Relaxed structures: Sn3Ge8Si3

In Sn3Ge8Si3, one Si atom in 6 (next to 4 Ge) was replaced by In or Pb. All runs used one cell of 28 atoms, in which the atoms and the lattice relaxed.

Sn3Ge8Si3 (P1), relaxed in r2SCAN (our DFT code):
28
Lattice="-6.8038 2.0517 0.0108 -0.0004 8.2053 -0.0002 1.2567 -4.1025 -12.2977" pbc="T T T"
Sn 0.561 -2.051 -10.727
Sn 0.56 2.052 -10.727
Ge -2.028 -2.051 -10.4
Ge -2.028 2.052 -10.4
Si -2.536 0 -9.148
Si -2.536 4.103 -9.148
Ge -4.861 0 -8.505
Ge -4.861 4.103 -8.505
Ge -5.541 2.052 -7.289
Ge -5.541 6.154 -7.289
Ge -1.25 0 -7.075
Ge -1.251 4.103 -7.075
Si -1.835 2.052 -5.844
Si -1.835 6.154 -5.844
Ge -4.211 2.052 -5.199
Ge -4.212 6.154 -5.199
Ge -4.925 4.103 -3.969
Ge -4.925 8.206 -3.969
Si -0.547 2.052 -3.874
Si -0.548 6.154 -3.874
Sn -1.26 0 -2.513
Sn -1.261 4.103 -2.513
Ge -3.772 4.103 -1.762
Ge -3.772 8.205 -1.762
Ge -4.203 2.051 -0.417
Ge -4.203 6.154 -0.417
Sn -6.766 2.052 -0.059
Sn -6.767 6.155 -0.06

Sn3Ge8Si3 (P1), relaxed in PBEsol (our DFT code):
28
Lattice="-6.7927 2.0471 0.0132 -0.0014 8.1839 0.0009 1.259 -4.0936 -12.2874" pbc="T T T"
Sn 0.561 -2.047 -10.707
Sn 0.561 2.045 -10.707
Ge -2.028 -2.047 -10.385
Ge -2.029 2.045 -10.385
Si -2.528 0 -9.138
Si -2.529 4.091 -9.137
Ge -4.846 0 -8.485
Ge -4.847 4.092 -8.484
Ge -5.532 2.046 -7.269
Ge -5.533 6.138 -7.269
Ge -1.246 0 -7.07
Ge -1.247 4.092 -7.07
Si -1.833 2.046 -5.847
Si -1.833 6.138 -5.846
Ge -4.195 2.046 -5.185
Ge -4.196 6.138 -5.185
Ge -4.913 4.092 -3.961
Ge -4.914 8.184 -3.96
Si -0.542 2.046 -3.883
Si -0.543 6.138 -3.883
Sn -1.265 0 -2.526
Sn -1.266 4.092 -2.526
Ge -3.77 4.092 -1.756
Ge -3.77 8.184 -1.755
Ge -4.189 2.046 -0.41
Ge -4.189 6.138 -0.41
Sn -6.756 2.048 -0.072
Sn -6.757 6.14 -0.072

Sn3Ge8Si3 (started in P1), relaxed in HSE06 (our DFT code):
{"group": "Cm", "cell": {"a": 13.606, "b": 4.106, "c": 12.359, "beta": 95.9}, "sites": [["Ge", "2a", 0.1449, 0, 0.5752], ["Ge", "2a", 0.2268, 0.5, 0.8461], ["Ge", "2a", 0.2904, 0, 0.1437], ["Ge", "2a", 0.3123, 0.5, 0.0343], ["Ge", "2a", 0.3487, 0.5, 0.4234], ["Ge", "2a", 0.3919, 0, 0.3233], ["Ge", "2a", 0.4213, 0, 0.693], ["Ge", "2a", 0.462, 0.5, 0.5939], ["Si", "2a", 0.0696, 0.5, 0.3145], ["Si", "2a", 0.1787, 0.5, 0.4752], ["Si", "2a", 0.2548, 0, 0.7443], ["Sn", "2a", 0.0392, 0.5, 0.8732], ["Sn", "2a", 0.1115, 0, 0.2043], ["Sn", "2a", 0.4981, 0.5, 0.0056]]}

Sn3Ge8Si3 (started in P1), relaxed in LDA (CP2K):
{"group": "Cm", "cell": {"a": 13.402, "b": 4.041, "c": 12.156, "beta": 95.88}, "sites": [["Ge", "2a", 0.1449, 0, 0.5756], ["Ge", "2a", 0.2266, 0.5, 0.847], ["Ge", "2a", 0.2906, 0, 0.1437], ["Ge", "2a", 0.3125, 0.5, 0.0346], ["Ge", "2a", 0.349, 0.5, 0.4233], ["Ge", "2a", 0.3917, 0, 0.3232], ["Ge", "2a", 0.4215, 0, 0.693], ["Ge", "2a", 0.4621, 0.5, 0.5938], ["Si", "2a", 0.0694, 0.5, 0.3137], ["Si", "2a", 0.179, 0.5, 0.4753], ["Si", "2a", 0.2548, 0, 0.7449], ["Sn", "2a", 0.0391, 0.5, 0.8734], ["Sn", "2a", 0.1115, 0, 0.2031], ["Sn", "2a", 0.4978, 0.5, 0.0053]]}

In substituting for Si (next to 4 Ge) in Sn3Ge8Si3 (P1), 1 in 6, relaxed in r2SCAN (our DFT code):
28
Lattice="-6.8515 2.0495 0.0146 0.004 8.211 0.0017 1.2694 -4.1074 -12.4435" pbc="T T T"
Sn 0.53 -2.105 -10.811
Sn 0.575 2.112 -10.838
Ge -2.061 -2.169 -10.64
Ge -2.015 2.156 -10.619
In -2.537 -0.006 -9.274
Si -2.54 4.097 -9.285
Ge -4.892 4.098 -8.6
Ge -5.033 -0.004 -8.529
Ge -5.628 6.13 -7.354
Ge -5.604 2.068 -7.317
Ge -1.289 4.082 -7.14
Ge -1.217 0.02 -7.014
Si -1.829 6.147 -5.869
Si -1.84 2.061 -5.833
Ge -4.228 2.061 -5.255
Ge -4.242 6.143 -5.283
Ge -4.966 8.202 -4.073
Ge -4.946 4.107 -4.005
Si -0.532 2.084 -3.871
Si -0.541 6.127 -3.894
Sn -1.263 -0.006 -2.558
Sn -1.234 4.111 -2.466
Ge -3.809 8.195 -1.889
Ge -3.778 4.115 -1.79
Ge -4.19 2.005 -0.507
Ge -4.213 6.199 -0.466
Sn -6.751 2.068 -0.118
Sn -6.781 6.148 -0.003

In substituting for Si (next to 4 Ge) in Sn3Ge8Si3 (P1), 1 in 6, relaxed in PBEsol (our DFT code):
28
Lattice="-6.8344 2.0459 0.0149 0.0041 8.1972 0.002 1.2664 -4.101 -12.4177" pbc="T T T"
Sn 0.529 -2.112 -10.781
Sn 0.579 2.12 -10.816
Ge -2.064 -2.165 -10.614
Ge -2.012 2.151 -10.593
In -2.525 -0.006 -9.258
Si -2.532 4.089 -9.264
Ge -4.876 4.091 -8.577
Ge -5.011 -0.005 -8.501
Ge -5.592 2.067 -7.297
Ge -5.616 6.116 -7.332
Ge -1.288 4.075 -7.128
Ge -1.219 0.02 -6.999
Si -1.827 6.133 -5.863
Si -1.837 2.06 -5.824
Ge -4.226 6.13 -5.268
Ge -4.213 2.06 -5.239
Ge -4.953 8.188 -4.07
Ge -4.932 4.1 -3.991
Si -0.529 2.084 -3.868
Si -0.539 6.113 -3.894
Sn -1.265 -0.007 -2.567
Sn -1.229 4.105 -2.46
Ge -3.805 8.179 -1.887
Ge -3.769 4.11 -1.781
Ge -4.171 2.001 -0.508
Ge -4.202 6.189 -0.462
Sn -6.734 2.07 -0.131
Sn -6.77 6.134 0.006

In substituting for Si (next to 4 Ge) in Sn3Ge8Si3 (P1), 1 in 6, relaxed in HSE06 (our DFT code):
28
Lattice="-6.8587 2.0474 0.0151 0.0044 8.2038 0.002 1.2712 -4.1042 -12.4565" pbc="T T T"
Sn 0.528 -2.107 -10.822
Sn 0.576 2.113 -10.848
Ge -2.061 -2.168 -10.653
Ge -2.013 2.154 -10.63
In -2.534 -0.007 -9.278
Si -2.54 4.094 -9.291
Ge -4.895 4.094 -8.613
Ge -5.035 -0.004 -8.545
Ge -5.634 6.124 -7.363
Ge -5.609 2.066 -7.326
Ge -1.289 4.079 -7.144
Ge -1.217 0.02 -7.016
Si -1.83 6.14 -5.87
Si -1.84 2.06 -5.833
Ge -4.232 2.059 -5.261
Ge -4.246 6.137 -5.289
Ge -4.973 8.194 -4.077
Ge -4.953 4.104 -4.008
Si -0.534 2.083 -3.87
Si -0.544 6.12 -3.893
Sn -1.268 -0.006 -2.563
Sn -1.237 4.107 -2.466
Ge -3.812 8.188 -1.892
Ge -3.781 4.112 -1.793
Ge -4.197 2.003 -0.507
Ge -4.217 6.194 -0.464
Sn -6.759 2.066 -0.13
Sn -6.786 6.141 -0.009

In substituting for Si (next to 4 Ge) in Sn3Ge8Si3 (P1), 1 in 6, relaxed in LDA (CP2K):
28
Lattice="-6.7453 2.0198 0.0125 0.0045 8.0941 0.0023 1.2457 -4.0498 -12.2357" pbc="T T T"
Sn 0.57 2.078 -10.674
Sn 0.529 -2.074 -10.647
Ge -2.021 -2.138 -10.474
Ge -1.977 2.123 -10.45
In -2.492 -0.008 -9.127
Si -2.499 4.039 -9.134
Ge -4.823 4.04 -8.468
Ge -4.957 -0.005 -8.397
Ge -5.52 2.039 -7.203
Ge -5.543 6.042 -7.238
Ge -1.268 4.024 -7.021
Ge -1.2 0.02 -6.896
Si -1.807 6.058 -5.769
Si -1.818 2.033 -5.732
Ge -4.172 2.032 -5.168
Ge -4.184 6.054 -5.196
Ge -4.889 8.084 -4.006
Ge -4.87 4.049 -3.936
Si -0.529 2.054 -3.787
Si -0.537 6.039 -3.811
Sn -1.244 -0.006 -2.496
Sn -1.216 4.052 -2.406
Ge -3.75 8.077 -1.858
Ge -3.719 4.056 -1.759
Ge -4.131 1.976 -0.504
Ge -4.154 6.11 -0.461
Sn -6.648 2.037 -0.109
Sn -6.679 6.06 0.002

Pb substituting for Si (next to 4 Ge) in Sn3Ge8Si3 (P1), 1 in 6, relaxed in r2SCAN (our DFT code):
28
Lattice="-6.8676 2.0715 0.011 0.001 8.2892 0.0014 1.2673 -4.1466 -12.4183" pbc="T T T"
Sn 0.562 -2.12 -10.86
Sn 0.605 2.12 -10.858
Ge -2.026 -2.25 -10.654
Ge -1.992 2.241 -10.633
Pb -2.558 -0.004 -9.267
Si -2.568 4.14 -9.244
Ge -4.923 4.146 -8.597
Ge -5.127 -0.003 -8.52
Ge -5.6 2.105 -7.304
Ge -5.642 6.181 -7.333
Ge -1.291 4.124 -7.118
Ge -1.194 0.02 -6.936
Si -1.855 2.096 -5.811
Si -1.845 6.194 -5.844
Ge -4.26 6.206 -5.26
Ge -4.244 2.079 -5.23
Ge -4.983 8.281 -4.057
Ge -4.966 4.149 -3.996
Si -0.539 2.098 -3.852
Si -0.546 6.191 -3.875
Sn -1.262 -0.007 -2.545
Sn -1.24 4.151 -2.472
Ge -3.81 8.274 -1.877
Ge -3.782 4.155 -1.788
Ge -4.224 2.031 -0.526
Ge -4.255 6.254 -0.482
Sn -6.771 2.075 -0.103
Sn -6.82 6.216 -0.005

Pb substituting for Si (next to 4 Ge) in Sn3Ge8Si3 (P1), 1 in 6, relaxed in PBEsol (our DFT code):
28
Lattice="-6.8543 2.0667 0.014 -0.0005 8.2649 0.0022 1.2706 -4.1358 -12.4108" pbc="T T T"
Sn 0.563 -2.127 -10.835
Sn 0.608 2.12 -10.843
Ge -2.026 -2.249 -10.645
Ge -1.987 2.24 -10.625
Pb -2.544 -0.003 -9.259
Si -2.563 4.126 -9.228
Ge -4.91 4.134 -8.58
Ge -5.107 -0.004 -8.495
Ge -5.587 2.103 -7.286
Ge -5.63 6.158 -7.312
Ge -1.287 4.113 -7.114
Ge -1.191 0.02 -6.927
Si -1.851 2.094 -5.81
Si -1.843 6.173 -5.846
Ge -4.226 2.076 -5.217
Ge -4.242 6.186 -5.248
Ge -4.973 8.257 -4.059
Ge -4.952 4.138 -3.988
Si -0.533 2.095 -3.86
Si -0.542 6.171 -3.884
Sn -1.267 -0.006 -2.563
Sn -1.241 4.14 -2.478
Ge -3.81 8.247 -1.878
Ge -3.776 4.146 -1.782
Ge -4.205 2.024 -0.528
Ge -4.247 6.237 -0.479
Sn -6.756 2.074 -0.123
Sn -6.812 6.194 -0.004

Pb substituting for Si (next to 4 Ge) in Sn3Ge8Si3 (P1), 1 in 6, relaxed in HSE06 (our DFT code):
28
Lattice="-6.866 2.0723 0.0094 0.0009 8.2923 0.0007 1.2645 -4.147 -12.41" pbc="T T T"
Sn 0.562 -2.12 -10.863
Sn 0.606 2.119 -10.863
Ge -2.024 -2.243 -10.642
Ge -1.989 2.235 -10.622
Pb -2.556 -0.003 -9.259
Si -2.566 4.142 -9.239
Ge -4.925 4.148 -8.602
Ge -5.123 -0.002 -8.527
Ge -5.6 2.106 -7.308
Ge -5.64 6.184 -7.336
Ge -1.29 4.127 -7.112
Ge -1.198 0.02 -6.933
Si -1.855 2.098 -5.806
Si -1.845 6.197 -5.838
Ge -4.261 6.209 -5.258
Ge -4.246 2.08 -5.229
Ge -4.984 8.285 -4.053
Ge -4.968 4.151 -3.994
Si -0.551 6.195 -3.867
Si -0.544 2.099 -3.845
Sn -1.262 -0.005 -2.541
Sn -1.241 4.153 -2.47
Ge -3.808 8.278 -1.871
Ge -3.781 4.157 -1.786
Ge -4.228 2.035 -0.522
Ge -4.258 6.255 -0.479
Sn -6.775 2.076 -0.103
Sn -6.823 6.217 -0.007

Pb substituting for Si (next to 4 Ge) in Sn3Ge8Si3 (P1), 1 in 6, relaxed in LDA (CP2K):
28
Lattice="-6.7558 2.0391 0.008 0.0004 8.1576 0.0011 1.242 -4.0804 -12.1939" pbc="T T T"
Sn 0.553 -2.083 -10.676
Sn 0.594 2.084 -10.674
Ge -1.991 -2.193 -10.456
Ge -1.959 2.187 -10.438
Pb -2.518 -0.002 -9.101
Si -2.525 4.075 -9.082
Ge -4.848 4.081 -8.453
Ge -5.029 -0.004 -8.385
Ge -5.513 2.07 -7.187
Ge -5.549 6.085 -7.209
Ge -1.267 4.061 -6.994
Ge -1.183 0.018 -6.83
Si -1.831 2.063 -5.713
Si -1.822 6.096 -5.743
Ge -4.196 6.109 -5.166
Ge -4.184 2.046 -5.14
Ge -4.902 8.151 -3.982
Ge -4.886 4.083 -3.926
Si -0.536 2.063 -3.772
Si -0.542 6.093 -3.791
Sn -1.245 -0.006 -2.484
Sn -1.225 4.084 -2.414
Ge -3.724 4.089 -1.755
Ge -3.751 8.144 -1.834
Ge -4.162 2.004 -0.512
Ge -4.19 6.151 -0.471
Sn -6.667 2.043 -0.097
Sn -6.711 6.118 -0.004
